Relaxed structures: Sn3PbTe4

Hydrostatic pressure was applied to Sn3PbTe4. The atoms and the lattice relaxed at each pressure.

Sn3PbTe4 (Pm-3m), relaxed in LDA (GPAW):
{"group": "Pm-3m", "cell": {"a": 6.251}, "sites": [["Pb", "1b", 0.5, 0.5, 0.5], ["Sn", "3d", 0, 0, 0.5], ["Te", "1a", 0, 0, 0], ["Te", "3c", 0, 0.5, 0.5]]}

Sn3PbTe4 (Pm-3m), relaxed in SCAN (VASP):
{"group": "Pm-3m", "cell": {"a": 6.373}, "sites": [["Pb", "1b", 0.5, 0.5, 0.5], ["Sn", "3d", 0, 0, 0.5], ["Te", "1a", 0, 0, 0], ["Te", "3c", 0, 0.5, 0.5]]}

Sn3PbTe4 (Pm-3m), relaxed in MS1 (VASP):
{"group": "Pm-3m", "cell": {"a": 6.359}, "sites": [["Pb", "1b", 0.5, 0.5, 0.5], ["Sn", "3d", 0, 0, 0.5], ["Te", "1a", 0, 0, 0], ["Te", "3c", 0, 0.5, 0.5]]}

Sn3PbTe4 (Pm-3m), at 1.5 GPa, relaxed in r2SCAN (VASP):
{"group": "Pm-3m", "cell": {"a": 6.347}, "sites": [["Pb", "1b", 0.5, 0.5, 0.5], ["Sn", "3d", 0, 0, 0.5], ["Te", "1a", 0, 0, 0], ["Te", "3c", 0, 0.5, 0.5]]}

Sn3PbTe4 (Pm-3m), at 1.5 GPa, relaxed in PBEsol (VASP):
{"group": "Pm-3m", "cell": {"a": 6.26}, "sites": [["Pb", "1b", 0.5, 0.5, 0.5], ["Sn", "3d", 0, 0, 0.5], ["Te", "1a", 0, 0, 0], ["Te", "3c", 0, 0.5, 0.5]]}

Sn3PbTe4 (Pm-3m), at 1.5 GPa, relaxed in LDA (GPAW):
{"group": "Pm-3m", "cell": {"a": 6.194}, "sites": [["Pb", "1b", 0.5, 0.5, 0.5], ["Sn", "3d", 0, 0, 0.5], ["Te", "1a", 0, 0, 0], ["Te", "3c", 0, 0.5, 0.5]]}

Sn3PbTe4 (Pm-3m), at 1.5 GPa, relaxed in SCAN (VASP):
{"group": "Pm-3m", "cell": {"a": 6.307}, "sites": [["Pb", "1b", 0.5, 0.5, 0.5], ["Sn", "3d", 0, 0, 0.5], ["Te", "1a", 0, 0, 0], ["Te", "3c", 0, 0.5, 0.5]]}

Sn3PbTe4 (Pm-3m), at 1.5 GPa, relaxed in MS1 (VASP):
{"group": "Pm-3m", "cell": {"a": 6.288}, "sites": [["Pb", "1b", 0.5, 0.5, 0.5], ["Sn", "3d", 0, 0, 0.5], ["Te", "1a", 0, 0, 0], ["Te", "3c", 0, 0.5, 0.5]]}

Sn3PbTe4 (Pm-3m), at 1.5 GPa, relaxed in HSE06 (VASP):
{"group": "Pm-3m", "cell": {"a": 6.328}, "sites": [["Pb", "1b", 0.5, 0.5, 0.5], ["Sn", "3d", 0, 0, 0.5], ["Te", "1a", 0, 0, 0], ["Te", "3c", 0, 0.5, 0.5]]}

Sn3PbTe4 (Pm-3m), at 3 GPa, relaxed in r2SCAN (VASP):
{"group": "Pm-3m", "cell": {"a": 6.281}, "sites": [["Pb", "1b", 0.5, 0.5, 0.5], ["Sn", "3d", 0, 0, 0.5], ["Te", "1a", 0, 0, 0], ["Te", "3c", 0, 0.5, 0.5]]}

Sn3PbTe4 (Pm-3m), at 3 GPa, relaxed in PBEsol (VASP):
{"group": "Pm-3m", "cell": {"a": 6.206}, "sites": [["Pb", "1b", 0.5, 0.5, 0.5], ["Sn", "3d", 0, 0, 0.5], ["Te", "1a", 0, 0, 0], ["Te", "3c", 0, 0.5, 0.5]]}

Sn3PbTe4 (Pm-3m), at 3 GPa, relaxed in LDA (GPAW):
{"group": "Pm-3m", "cell": {"a": 6.143}, "sites": [["Pb", "1b", 0.5, 0.5, 0.5], ["Sn", "3d", 0, 0, 0.5], ["Te", "1a", 0, 0, 0], ["Te", "3c", 0, 0.5, 0.5]]}

Sn3PbTe4 (Pm-3m), at 3 GPa, relaxed in SCAN (VASP):
{"group": "Pm-3m", "cell": {"a": 6.249}, "sites": [["Pb", "1b", 0.5, 0.5, 0.5], ["Sn", "3d", 0, 0, 0.5], ["Te", "1a", 0, 0, 0], ["Te", "3c", 0, 0.5, 0.5]]}

Sn3PbTe4 (Pm-3m), at 3 GPa, relaxed in MS1 (VASP):
{"group": "Pm-3m", "cell": {"a": 6.231}, "sites": [["Pb", "1b", 0.5, 0.5, 0.5], ["Sn", "3d", 0, 0, 0.5], ["Te", "1a", 0, 0, 0], ["Te", "3c", 0, 0.5, 0.5]]}

Sn3PbTe4 (Pm-3m), at 3 GPa, relaxed in HSE06 (VASP):
{"group": "Pm-3m", "cell": {"a": 6.268}, "sites": [["Pb", "1b", 0.5, 0.5, 0.5], ["Sn", "3d", 0, 0, 0.5], ["Te", "1a", 0, 0, 0], ["Te", "3c", 0, 0.5, 0.5]]}

Sn3PbTe4 (Pm-3m), at 6 GPa, relaxed in r2SCAN (VASP):
{"group": "Pm-3m", "cell": {"a": 6.182}, "sites": [["Pb", "1b", 0.5, 0.5, 0.5], ["Sn", "3d", 0, 0, 0.5], ["Te", "1a", 0, 0, 0], ["Te", "3c", 0, 0.5, 0.5]]}

Sn3PbTe4 (Pm-3m), at 6 GPa, relaxed in PBEsol (VASP):
{"group": "Pm-3m", "cell": {"a": 6.114}, "sites": [["Pb", "1b", 0.5, 0.5, 0.5], ["Sn", "3d", 0, 0, 0.5], ["Te", "1a", 0, 0, 0], ["Te", "3c", 0, 0.5, 0.5]]}

Sn3PbTe4 (Pm-3m), at 6 GPa, relaxed in LDA (GPAW):
{"group": "Pm-3m", "cell": {"a": 6.058}, "sites": [["Pb", "1b", 0.5, 0.5, 0.5], ["Sn", "3d", 0, 0, 0.5], ["Te", "1a", 0, 0, 0], ["Te", "3c", 0, 0.5, 0.5]]}

Sn3PbTe4 (Pm-3m), at 6 GPa, relaxed in SCAN (VASP):
{"group": "Pm-3m", "cell": {"a": 6.151}, "sites": [["Pb", "1b", 0.5, 0.5, 0.5], ["Sn", "3d", 0, 0, 0.5], ["Te", "1a", 0, 0, 0], ["Te", "3c", 0, 0.5, 0.5]]}

Sn3PbTe4 (Pm-3m), at 6 GPa, relaxed in MS1 (VASP):
{"group": "Pm-3m", "cell": {"a": 6.13}, "sites": [["Pb", "1b", 0.5, 0.5, 0.5], ["Sn", "3d", 0, 0, 0.5], ["Te", "1a", 0, 0, 0], ["Te", "3c", 0, 0.5, 0.5]]}

Sn3PbTe4 (Pm-3m), at 6 GPa, relaxed in HSE06 (VASP):
{"group": "Pm-3m", "cell": {"a": 6.169}, "sites": [["Pb", "1b", 0.5, 0.5, 0.5], ["Sn", "3d", 0, 0, 0.5], ["Te", "1a", 0, 0, 0], ["Te", "3c", 0, 0.5, 0.5]]}
